Relaxed structures: Ni2AgSn

The amount of Cu in strained Ni2AgSn was varied, by putting it in place of one Ag atom in cells of 32 and 16 atoms. In each cell the atoms and the lattice normal to the strained plane relaxed.

Ni2AgSn (R-3m), under +1.6% of biaxial strain in the (111) plane, relaxed in PBE:
{"group": "R-3m", "cell": {"a": 4.449, "c": 10.607}, "sites": [["Ag", "3a", 0, 0, 0], ["Ni", "6c", 0, 0, 0.2514], ["Sn", "3b", 0, 0, 0.5]]}

Cu substituting for Ag in Ni2AgSn (R-3m), under +1.6% of biaxial strain in the (111) plane, 12.5% Cu, relaxed in PBE:
{"group": "R-3m", "cell": {"a": 8.897, "c": 21.098}, "sites": [["Ag", "3b", 0, 0, 0.5], ["Ag", "9d", 0, 0.5, 0.5], ["Ag", "9e", 0, 0.5, 0], ["Cu", "3a", 0, 0, 0], ["Ni", "6c", 0, 0, 0.1202], ["Ni", "6c", 0, 0, 0.3734], ["Ni", "18h", 0.002, 0.501, 0.8744], ["Ni", "18h", 0.017, 0.5085, 0.6271], ["Sn", "6c", 0, 0, 0.2493], ["Sn", "18h", 0.0018, 0.5009, 0.2497]]}

Cu substituting for Ag in Ni2AgSn (R-3m), under +1.6% of biaxial strain in the (111) plane, 25% Cu, relaxed in PBE:
{"group": "R-3m", "cell": {"a": 8.897, "c": 10.489}, "sites": [["Ag", "9e", 0, 0.5, 0], ["Cu", "3a", 0, 0, 0], ["Ni", "6c", 0, 0, 0.2426], ["Ni", "18h", 0.0147, 0.5073, 0.7461], ["Sn", "3b", 0, 0, 0.5], ["Sn", "9d", 0, 0.5, 0.5]]}
